Relaxed structures: In2SnS5

In In2SnS5, one In atom in 8 (site 1 of 2) was replaced by Mg, Al or Zn. All runs used one cell of 32 atoms, in which the atoms and the lattice relaxed.

In2SnS5 (P1), relaxed in r2SCAN+D3(BJ) (our DFT code):
32
Lattice="-6.445 4.1694 -6.2599 -1.9469 7.6032 5.9681 8.4487 5.9792 -0.0034" pbc="T T T"
In -6.449 4.233 -6.211
S -4.75 3.765 -4.491
S -6.117 8.654 -3.256
S 0.205 8.701 -3.185
Sn -3.818 8.692 -2.779
Sn 2.504 8.739 -2.708
S -2.815 6.491 -2.154
S -0.689 12.424 -2.228
S 3.507 6.537 -2.082
In 1.186 13.91 -1.217
In -0.941 7.977 -1.142
In 5.382 8.024 -1.071
S -0.78 15.469 -0.709
S -2.907 9.536 -0.634
S 3.416 9.583 -0.563
S 1.289 3.65 -0.488
In -2.074 11.883 -0.172
In -4.2 5.95 -0.097
In 2.122 5.996 -0.026
S -3.809 13.349 0.603
S 0.387 7.462 0.749
S 2.513 13.395 0.674
S 6.709 7.509 0.82
S -0.374 11.414 1.549
S -2.501 5.481 1.623
S 3.822 5.528 1.695
S -3.868 10.371 2.858
S 2.454 10.417 2.929
Sn -1.569 10.409 3.335
Sn 4.754 10.456 3.406
S -0.566 8.208 3.961
In 1.308 9.694 4.972

In2SnS5 (P1), relaxed in LDA (CP2K):
32
Lattice="-6.3415 4.2511 -6.032 -2.1063 7.5058 5.7684 8.2405 5.7886 -0.1417" pbc="T T T"
In -6.297 4.296 -6.02
S -4.629 3.914 -4.252
S -6.168 8.837 -3.165
S 0.064 8.792 -3.17
Sn 2.348 8.646 -2.708
Sn -3.884 8.691 -2.703
S -0.91 12.28 -2.363
S -2.918 6.446 -2.227
S 3.314 6.401 -2.232
In 0.99 13.708 -1.331
In 5.214 7.83 -1.199
In -1.018 7.875 -1.194
S -0.954 15.216 -0.669
S 3.27 9.337 -0.538
S -2.962 9.382 -0.533
S 1.262 3.504 -0.401
In -2.171 11.757 -0.257
In -4.179 5.923 -0.12
In 2.053 5.878 -0.125
S -3.985 13.099 0.561
S 2.247 13.054 0.556
S 0.239 7.22 0.693
S 6.471 7.175 0.688
S -0.503 11.375 1.511
S -2.511 5.542 1.648
S 3.721 5.497 1.643
S 2.181 10.419 2.73
S -4.051 10.464 2.735
Sn -1.767 10.319 3.197
Sn 4.465 10.274 3.192
S -0.801 8.074 3.674
In 1.099 9.502 4.706

Al substituting for In (site 1 of 2) in In2SnS5 (P1), 1 in 8, relaxed in HSE06 (our DFT code):
32
Lattice="-6.4452 4.2228 -6.1715 -2.0641 7.9763 6.189 8.4813 6.1363 0.0168" pbc="T T T"
S -4.918 3.818 -4.556
S -6.158 8.972 -3.034
S 0.167 9.201 -2.909
Sn -3.853 8.982 -2.617
Sn 2.485 9.066 -2.613
S 3.413 6.825 -2.06
S -2.83 6.82 -1.958
S -0.789 13.002 -1.925
In 5.426 8.132 -1.07
In 1.183 14.41 -0.977
In -0.959 8.321 -0.929
S 1.302 3.762 -0.494
S -2.927 9.896 -0.519
S 3.584 9.851 -0.547
S -0.675 16.101 -0.449
In -4.248 6.112 0.021
In 2.061 6.146 -0.012
Al -0.011 18.284 0.007
In -2.157 12.248 0.079
S 6.851 7.38 0.673
S 0.356 7.572 0.887
S 2.434 13.608 0.86
S -3.836 13.726 0.946
S 3.766 5.586 1.671
S -2.629 5.681 1.816
S -0.488 11.576 1.757
S -3.985 10.801 3.109
S 2.342 10.998 3.328
Sn -1.702 10.765 3.625
Sn 4.657 10.973 3.692
S -0.708 8.608 4.374
In 1.196 10.146 5.329

Al substituting for In (site 1 of 2) in In2SnS5 (P1), 1 in 8, relaxed in PBEsol (our DFT code):
32
Lattice="-6.3806 4.2177 -6.0631 -2.0911 7.7383 5.9766 8.343 5.9419 -0.0545" pbc="T T T"
S -4.794 3.89 -4.443
S -6.177 8.903 -3.104
S 0.082 9.028 -3.013
Sn -3.866 8.817 -2.645
Sn 2.403 8.843 -2.647
S 3.329 6.564 -2.176
S -2.863 6.598 -2.085
S -0.858 12.619 -2.121
In 5.31 7.892 -1.152
In 1.083 14.034 -1.13
In -0.999 8.092 -1.034
S 3.441 9.533 -0.504
S -2.979 9.609 -0.471
S -0.79 15.661 -0.47
S 1.247 3.614 -0.389
In 2.041 5.999 -0.069
Al -8.431 11.904 -0.102
In -4.194 5.995 -0.028
In -2.154 11.966 -0.049
S 6.733 7.194 0.619
S 2.302 13.247 0.74
S 0.288 7.386 0.823
S -3.835 13.458 0.812
S 3.77 5.553 1.635
S -0.468 11.417 1.668
S -2.555 5.681 1.783
S -4.045 10.633 2.904
S 2.203 10.701 3.052
Sn -1.758 10.494 3.446
Sn 4.521 10.639 3.49
S -0.778 8.279 4.103
In 1.118 9.808 5.07

Al substituting for In (site 1 of 2) in In2SnS5 (P1), 1 in 8, relaxed in r2SCAN (our DFT code):
32
Lattice="-6.4432 4.1944 -6.185 -2.0146 7.8143 6.0774 8.4697 6.068 0.0079" pbc="T T T"
S -4.89 3.837 -4.553
S -6.128 8.769 -3.163
S 0.169 9.082 -2.961
Sn -3.822 8.825 -2.707
Sn 2.492 8.959 -2.643
S 3.416 6.697 -2.11
S -0.761 12.778 -2.066
S -2.78 6.662 -2.024
In 5.417 8.016 -1.097
In 1.198 14.191 -1.091
In -0.955 8.207 -0.967
S -2.964 9.745 -0.568
S 1.252 3.717 -0.487
S 3.56 9.714 -0.535
S -0.669 15.865 -0.51
Al -8.43 11.967 -0.116
In -4.207 6.037 -0.022
In 2.067 6.083 -0.038
In -2.125 12.083 -0.033
S 6.864 7.349 0.668
S 2.459 13.483 0.782
S -3.773 13.606 0.828
S 0.385 7.539 0.871
S 3.806 5.522 1.622
S -0.434 11.426 1.641
S -2.576 5.669 1.785
S -3.947 10.578 2.953
S 2.365 10.797 3.195
Sn -1.66 10.562 3.486
Sn 4.68 10.802 3.605
S -0.658 8.395 4.253
In 1.22 9.962 5.216

Al substituting for In (site 1 of 2) in In2SnS5 (P1), 1 in 8, relaxed in r2SCAN+D3(BJ) (our DFT code):
32
Lattice="-6.396 4.1451 -6.1711 -1.9659 7.5875 5.9368 8.4059 5.9512 -0.0214" pbc="T T T"
S -4.821 3.863 -4.504
S -6.056 8.441 -3.303
S 0.163 8.952 -2.986
Sn -3.763 8.578 -2.814
Sn 2.481 8.814 -2.667
S 3.371 6.535 -2.171
S -0.758 12.471 -2.216
S -2.692 6.45 -2.065
In 5.381 7.828 -1.153
In 1.209 13.853 -1.234
In -0.944 8.056 -0.994
S -3.007 9.529 -0.657
S -0.647 15.509 -0.583
S 1.168 3.651 -0.518
S 3.535 9.508 -0.539
Al -8.314 11.713 -0.208
In -2.096 11.835 -0.161
In -4.126 5.93 -0.05
In 2.05 5.981 -0.08
S 6.826 7.271 0.642
S 2.464 13.261 0.674
S -3.697 13.389 0.711
S 0.409 7.456 0.851
S 3.815 5.377 1.53
S -0.388 11.155 1.479
S -2.506 5.623 1.768
S -3.891 10.184 2.743
S 2.355 10.555 3.063
Sn -1.614 10.249 3.301
Sn 4.661 10.565 3.497
S -0.593 8.108 4.127
In 1.223 9.719 5.089
